Relaxed structures: Zr2Si

Biaxial strain was applied to Zr2Si in the (001) plane. Positive strain is tensile. The atoms and the rest of the lattice relaxed, so that the only stress is the imposed one.

Zr2Si (I4/mcm), -1.6% biaxial strain in the (001) plane, relaxed in r2SCAN (our DFT code):
{"group": "I4/mcm", "cell": {"a": 6.522, "c": 5.352}, "sites": [["Si", "4a", 0, 0, 0.25], ["Zr", "8h", 0.1571, 0.3429, 0]]}

Zr2Si (I4/mcm), -1.6% biaxial strain in the (001) plane, relaxed in PBEsol (our DFT code):
{"group": "I4/mcm", "cell": {"a": 6.45, "c": 5.325}, "sites": [["Si", "4a", 0, 0, 0.25], ["Zr", "8h", 0.1571, 0.3429, 0]]}

Zr2Si (I4/mcm), -1.6% biaxial strain in the (001) plane, relaxed in mBEEF (VASP):
{"group": "I4/mcm", "cell": {"a": 6.49, "c": 5.34}, "sites": [["Si", "4a", 0, 0, 0.25], ["Zr", "8h", 0.1573, 0.3427, 0]]}

Zr2Si (I4/mcm), -1.6% biaxial strain in the (001) plane, relaxed in HSE06 (our DFT code):
{"group": "I4/mcm", "cell": {"a": 6.507, "c": 5.336}, "sites": [["Si", "4a", 0, 0, 0.25], ["Zr", "8h", 0.1571, 0.3429, 0]]}

Zr2Si (I4/mcm), -0.8% biaxial strain in the (001) plane, relaxed in r2SCAN (our DFT code):
{"group": "I4/mcm", "cell": {"a": 6.575, "c": 5.324}, "sites": [["Si", "4a", 0, 0, 0.25], ["Zr", "8h", 0.1574, 0.3426, 0.5]]}

Zr2Si (I4/mcm), -0.8% biaxial strain in the (001) plane, relaxed in PBEsol (our DFT code):
{"group": "I4/mcm", "cell": {"a": 6.502, "c": 5.294}, "sites": [["Si", "4a", 0, 0, 0.25], ["Zr", "8h", 0.1573, 0.3427, 0.5]]}

Zr2Si (I4/mcm), -0.8% biaxial strain in the (001) plane, relaxed in mBEEF (VASP):
{"group": "I4/mcm", "cell": {"a": 6.543, "c": 5.312}, "sites": [["Si", "4a", 0, 0, 0.25], ["Zr", "8h", 0.1575, 0.3425, 0.5]]}

Zr2Si (I4/mcm), -0.8% biaxial strain in the (001) plane, relaxed in HSE06 (our DFT code):
{"group": "I4/mcm", "cell": {"a": 6.56, "c": 5.311}, "sites": [["Si", "4a", 0, 0, 0.25], ["Zr", "8h", 0.1573, 0.3427, 0.5]]}

Zr2Si (I4/mcm), +0.8% biaxial strain in the (001) plane, relaxed in r2SCAN (our DFT code):
{"group": "I4/mcm", "cell": {"a": 6.681, "c": 5.274}, "sites": [["Si", "4a", 0, 0, 0.25], ["Zr", "8h", 0.1577, 0.3423, 0.5]]}

Zr2Si (I4/mcm), +0.8% biaxial strain in the (001) plane, relaxed in PBEsol (our DFT code):
{"group": "I4/mcm", "cell": {"a": 6.607, "c": 5.238}, "sites": [["Si", "4a", 0, 0, 0.25], ["Zr", "8h", 0.1578, 0.3422, 0.5]]}

Zr2Si (I4/mcm), +0.8% biaxial strain in the (001) plane, relaxed in mBEEF (VASP):
{"group": "I4/mcm", "cell": {"a": 6.648, "c": 5.261}, "sites": [["Si", "4a", 0, 0, 0.25], ["Zr", "8h", 0.1578, 0.3422, 0.5]]}

Zr2Si (I4/mcm), +0.8% biaxial strain in the (001) plane, relaxed in HSE06 (our DFT code):
{"group": "I4/mcm", "cell": {"a": 6.665, "c": 5.255}, "sites": [["Si", "4a", 0, 0, 0.25], ["Zr", "8h", 0.1572, 0.3428, 0.5]]}

Zr2Si (I4/mcm), +1.6% biaxial strain in the (001) plane, relaxed in r2SCAN (our DFT code):
{"group": "I4/mcm", "cell": {"a": 6.734, "c": 5.25}, "sites": [["Si", "4a", 0, 0, 0.25], ["Zr", "8h", 0.1578, 0.3422, 0.5]]}

Zr2Si (I4/mcm), +1.6% biaxial strain in the (001) plane, relaxed in PBEsol (our DFT code):
{"group": "I4/mcm", "cell": {"a": 6.659, "c": 5.213}, "sites": [["Si", "4a", 0, 0, 0.25], ["Zr", "8h", 0.1579, 0.3421, 0.5]]}

Zr2Si (I4/mcm), +1.6% biaxial strain in the (001) plane, relaxed in mBEEF (VASP):
{"group": "I4/mcm", "cell": {"a": 6.701, "c": 5.238}, "sites": [["Si", "4a", 0, 0, 0.25], ["Zr", "8h", 0.1579, 0.3421, 0.5]]}

Zr2Si (I4/mcm), +1.6% biaxial strain in the (001) plane, relaxed in HSE06 (our DFT code):
{"group": "I4/mcm", "cell": {"a": 6.718, "c": 5.228}, "sites": [["Si", "4a", 0, 0, 0.25], ["Zr", "8h", 0.1571, 0.3429, 0.5]]}

Zr2Si (I4/mcm), +1.6% biaxial strain in the (001) plane, relaxed in AM05 (SIESTA):
{"group": "I4/mcm", "cell": {"a": 6.664, "c": 5.216}, "sites": [["Si", "4a", 0, 0, 0.25], ["Zr", "8h", 0.1578, 0.3422, 0.5]]}

Zr2Si (I4/mcm), +1.6% biaxial strain in the (001) plane, other dimensions held, relaxed in r2SCAN (our DFT code):
{"group": "I4/mcm", "cell": {"a": 6.734, "c": 5.299}, "sites": [["Si", "4a", 0, 0, 0.25], ["Zr", "8h", 0.1579, 0.3421, 0.5]]}

Zr2Si (I4/mcm), +1.6% biaxial strain in the (001) plane, other dimensions held, relaxed in PBEsol (our DFT code):
{"group": "I4/mcm", "cell": {"a": 6.659, "c": 5.265}, "sites": [["Si", "4a", 0, 0, 0.25], ["Zr", "8h", 0.158, 0.342, 0.5]]}

Zr2Si (I4/mcm), +1.6% biaxial strain in the (001) plane, other dimensions held, relaxed in mBEEF (VASP):
{"group": "I4/mcm", "cell": {"a": 6.701, "c": 5.286}, "sites": [["Si", "4a", 0, 0, 0.25], ["Zr", "8h", 0.158, 0.342, 0.5]]}

Zr2Si (I4/mcm), +1.6% biaxial strain in the (001) plane, other dimensions held, relaxed in HSE06 (our DFT code):
{"group": "I4/mcm", "cell": {"a": 6.718, "c": 5.285}, "sites": [["Si", "4a", 0, 0, 0.25], ["Zr", "8h", 0.1574, 0.3426, 0.5]]}
